Relaxed structures: Sc3Ga

The outermost plane of Sc on both faces of a (10-10) film of Sc3Ga was replaced by Mg, Ti or Fe. The film has 16 atoms in its cell. They relaxed, at the in-plane lattice that an earlier step gave it.

A (10-10) film of Sc3Ga, about 11 Å thick, relaxed in PBEsol:
16
Lattice="6.1651 0 0 0 4.918 0 0 0 21.8347" pbc="T T F"
Sc 1.559 1.229 6.547
Sc 4.606 1.229 6.547
Sc 0 3.688 7.441
Ga 3.083 3.688 7.398
Ga 0 1.229 9.119
Sc 3.083 1.229 9.054
Sc 1.478 3.688 9.992
Sc 4.687 3.688 9.992
Sc 1.478 1.229 11.843
Sc 4.687 1.229 11.843
Ga 0 3.688 12.716
Sc 3.083 3.688 12.781
Sc 0 1.229 14.394
Ga 3.083 1.229 14.437
Sc 1.559 3.688 15.287
Sc 4.606 3.688 15.287

A (10-10) film of Sc3Ga, about 11 Å thick, relaxed in r2SCAN:
16
Lattice="6.1651 0 0 0 4.918 0 0 0 21.8347" pbc="T T F"
Sc 1.564 1.229 6.414
Sc 4.601 1.229 6.414
Ga 3.083 3.688 7.325
Sc 0 3.688 7.39
Sc 3.083 1.229 8.979
Ga 0 1.229 9.082
Sc 1.48 3.688 9.978
Sc 4.686 3.688 9.978
Sc 1.48 1.229 11.856
Sc 4.686 1.229 11.856
Ga 0 3.688 12.753
Sc 3.083 3.688 12.855
Sc 0 1.229 14.445
Ga 3.083 1.229 14.51
Sc 1.564 3.688 15.421
Sc 4.601 3.688 15.421

A (10-10) film of Sc3Ga, about 11 Å thick, with Mg for the outermost Sc, relaxed in PBEsol:
16
Lattice="6.1651 0 0 0 4.918 0 0 0 21.7408" pbc="T T F"
Mg 1.522 1.229 6.294
Mg 4.643 1.229 6.294
Ga 3.083 3.688 7.346
Sc 0 3.688 7.357
Sc 3.083 1.229 8.857
Ga 0 1.229 9.161
Sc 1.503 3.688 9.934
Sc 4.662 3.688 9.934
Sc 1.503 1.229 11.807
Sc 4.662 1.229 11.807
Ga 0 3.688 12.58
Sc 3.083 3.688 12.884
Sc 0 1.229 14.384
Ga 3.083 1.229 14.395
Mg 1.522 3.688 15.447
Mg 4.643 3.688 15.447

A (10-10) film of Sc3Ga, about 11 Å thick, with Mg for the outermost Sc, relaxed in r2SCAN:
16
Lattice="6.1651 0 0 0 4.918 0 0 0 21.7408" pbc="T T F"
Mg 1.521 1.229 6.212
Mg 4.644 1.229 6.212
Sc 0 3.688 7.314
Ga 3.083 3.688 7.259
Sc 3.083 1.229 8.787
Ga 0 1.229 9.135
Sc 1.504 3.688 9.937
Sc 4.661 3.688 9.937
Sc 1.504 1.229 11.804
Sc 4.661 1.229 11.804
Ga 0 3.688 12.606
Sc 3.083 3.688 12.954
Sc 0 1.229 14.427
Ga 3.083 1.229 14.482
Mg 1.521 3.688 15.529
Mg 4.644 3.688 15.529

A (10-10) film of Sc3Ga, about 11 Å thick, with Ti for the outermost Sc, spin-polarized, relaxed in PBEsol:
16
Lattice="6.1651 0 0 0 4.918 0 0 0 21.7408" pbc="T T F"
Ti 1.436 1.229 6.841
Ti 4.729 1.229 6.841
Sc 0 3.688 7.294
Ga 3.083 3.688 7.363
Sc 3.083 1.229 8.999
Ga 0 1.229 9.158
Sc 1.482 3.688 9.933
Sc 4.683 3.688 9.933
Sc 1.482 1.229 11.808
Sc 4.683 1.229 11.808
Ga 0 3.688 12.583
Sc 3.083 3.688 12.742
Sc 0 1.229 14.446
Ga 3.083 1.229 14.378
Ti 1.436 3.688 14.9
Ti 4.729 3.688 14.9

A (10-10) film of Sc3Ga, about 11 Å thick, with Ti for the outermost Sc, spin-polarized, relaxed in r2SCAN (doubtful):
16
Lattice="6.1651 0 0 0 4.918 0 0 0 21.7408" pbc="T T F"
Ti 1.57 1.229 6.616
Ti 4.595 1.229 6.616
Sc 0 3.688 7.281
Ga 3.083 3.688 7.259
Sc 3.083 1.229 8.947
Ga 0 1.229 9.05
Sc 1.492 3.688 9.935
Sc 4.673 3.688 9.935
Sc 1.492 1.229 11.806
Sc 4.673 1.229 11.806
Ga 0 3.688 12.691
Sc 3.083 3.688 12.793
Sc 0 1.229 14.46
Ga 3.083 1.229 14.482
Ti 1.57 3.688 15.124
Ti 4.595 3.688 15.124

A (10-10) film of Sc3Ga, about 11 Å thick, with Fe for the outermost Sc, spin-polarized, relaxed in PBEsol:
16
Lattice="6.1651 0 0 0 4.918 0 0 0 21.7408" pbc="T T F"
Fe 1.191 1.229 7.139
Fe 4.974 1.229 7.139
Sc 0 3.688 7.091
Ga 3.083 3.688 7.44
Sc 3.083 1.229 8.933
Ga 0 1.229 9.325
Sc 1.507 3.688 9.903
Sc 4.658 3.688 9.903
Sc 1.507 1.229 11.838
Sc 4.658 1.229 11.838
Ga 0 3.688 12.416
Sc 3.083 3.688 12.808
Ga 3.083 1.229 14.3
Fe 1.191 3.688 14.602
Fe 4.974 3.688 14.602
Sc 0 1.229 14.65

A (10-10) film of Sc3Ga, about 11 Å thick, with Fe for the outermost Sc, spin-polarized, relaxed in r2SCAN:
16
Lattice="6.1651 0 0 0 4.918 0 0 0 21.7408" pbc="T T F"
Fe 1.237 1.229 6.899
Fe 4.928 1.229 6.899
Sc 0 3.688 7.114
Ga 3.083 3.688 7.396
Sc 3.083 1.229 8.855
Ga 0 1.229 9.197
Sc 1.506 3.688 9.919
Sc 4.659 3.688 9.919
Sc 1.506 1.229 11.821
Sc 4.659 1.229 11.821
Ga 0 3.688 12.544
Sc 3.083 3.688 12.886
Ga 3.083 1.229 14.345
Sc 0 1.229 14.627
Fe 1.237 3.688 14.842
Fe 4.928 3.688 14.842
